Relaxed structures: SbO2

The crystal structure of SbO2 was changed from C2/c to rutile, fluorite or anatase. The composition was held, and the atoms and the lattice relaxed within each structure's symmetry.

SbO2 (C2/c), relaxed in PBEsol (GPAW):
{"group": "C2/c", "cell": {"a": 12.042, "b": 4.855, "c": 5.392, "beta": 104.69}, "sites": [["O", "8f", 0.0936, 0.4129, 0.467], ["O", "8f", 0.1888, 0.0527, 0.1725], ["Sb", "4d", 0.25, 0.25, 0.5], ["Sb", "4e", 0, 0.2808, 0.75]]}

SbO2 (P42/mnm), unstable to distortion according to a learned potential, relaxed in PBEsol (GPAW):
{"group": "P4_2/mnm", "cell": {"a": 4.922, "c": 3.343}, "sites": [["O", "4f", 0.1946, 0.8054, 0.5], ["Sb", "2a", 0, 0, 0]]}

SbO2 (I41/amd), unstable to distortion according to a learned potential, relaxed in PBEsol (GPAW):
{"group": "I4_1/amd", "origin": 2, "cell": {"a": 4.105, "c": 10.937}, "sites": [["O", "8e", 0, 0.25, 0.0727], ["Sb", "4a", 0, 0.25, 0.875]]}
